Computed properties of ZnRu2B2 (P4/mbm)

ZnRu2B2 was modelled from MgRu2B2 (P4/mbm) by replacing Mg by Zn.

The geometry is from r2SCAN (500 eV cutoff) under symmetry constraints. Values from the hybrid HSE06 and the machine-learned potential MACE-MPA-0 follow a separate relaxation.

Computing times, on virtual CPUs of a shared AMD EPYC server
Method | k-points | One run
r2SCAN | 6×6×12 | 48 s on 1 CPU
r2SCAN+SOC | 6×6×12 | 87 s on 1 CPU
HSE06 | 6×6×11 | 54 s on 6 CPUs
MACE-MPA-0 | n/a | under 1 s on 1 CPU
One run is the wall time to compute the 10-atom cell from scratch, at fixed geometry with those k-points, plus any analysis of its bands, orbitals and charges, which differs between methods.

HSE06 tends to make a metal's bands too wide and its moments too large, so a GGA is often nearer to measurement. The density of states is a broadened average over interpolated bands, and can be 20% or more from the value at the Fermi level itself.

The crystal is tetragonal (P4/mbm). Its primitive cell in POSCAR format:
ZnRu2B2
1.0
6.0074 0 0
0 6.0074 0
0 0 2.8319
B Zn Ru
4 2 4
Direct
0.3781 0.8781 0
0.6219 0.1219 0
0.1219 0.3781 0
0.8781 0.6219 0
0 0 0
0.5 0.5 0
0.1618 0.6618 0.5
0.8382 0.3382 0.5
0.3382 0.1618 0.5
0.6618 0.8382 0.5

Method | Formation energy (eV/atom) | Volume per atom (Å³) | Density of states at E_F (states/eV per atom)
r2SCAN | −0.189 | 10.22 | 0.35
HSE06 | −0.276 | 10.16 | 0.23
MACE-MPA-0 | −0.195 | 10.17 | n/a

It has no band gap in r2SCAN, and the states at the Fermi level are mainly Ru d. It has none in HSE06 either.

At 0 K, PBEsol in a DFT program finds it unstable against strain.